Trigonal PdAu6CoIn2 from first principles

PdAu6CoIn2 was modelled from PdAu6AgIn2 (P3m1; itself made from Au3In2 by substitution) by replacing Ag by Co.

Structure relaxed by PBE in a DFT program.

Computing times, on virtual CPUs of a shared Intel Xeon (Granite Rapids) server
Method | k-points | One run
PBE | 8×8×3 | 1.9 min on 4 CPUs
One run is the wall time to compute the 10-atom cell from scratch, at fixed geometry with those k-points, plus any analysis of its bands, orbitals and charges, which differs between methods.

A machine-learned potential finds that this structure, once disturbed, distorts and gains at least 68 meV per atom. The density of states is a broadened average over interpolated bands, and can be 20% or more from the value at the Fermi level itself. In a related crystal, the density of states at E_F still moved on a denser k-mesh. Bulk PdAu6CoIn2 was computed with parallel spins. At its relaxed geometry under PBE, the lower of two antiparallel starts ends about 40 meV per magnetic atom lower, so the moment, gap and stability given are not the ground state's.

data_PdAu6CoIn2
_symmetry_space_group_name_H-M 'P3m1'
_symmetry_Int_Tables_number 156
_cell_length_a 4.517
_cell_length_b 4.517
_cell_length_c 11.336
_cell_angle_alpha 90
_cell_angle_beta 90
_cell_angle_gamma 120
loop_
_atom_site_label
_atom_site_fract_x
_atom_site_fract_y
_atom_site_fract_z
Pd1 0.3333 0.6667 0.1737
Co1 0.3333 0.6667 0.6603
In1 0 0 0.3157
In2 0 0 0.8203
Au1 0.3333 0.6667 0.4203
Au2 0 0 0.0777
Au3 0.6667 0.3333 0.0115
Au4 0.3333 0.6667 0.9039
Au5 0 0 0.588
Au6 0.6667 0.3333 0.5288

Property | PBE
Formation energy (eV/atom) | 0.042
Spin moment per atom (μB) | 0.18
Volume per atom (Å³) | 20.03
Density of states at E_F (states/eV per atom) | 0.70

It has no band gap in PBE. r2SCAN in a DFT program has no result, as its electronic state failed the program's own checks. The machine-learned potential MACE-MPA-0 has no result, as it relaxes the crystal to another structure.

In PBE it is unstable against its elements.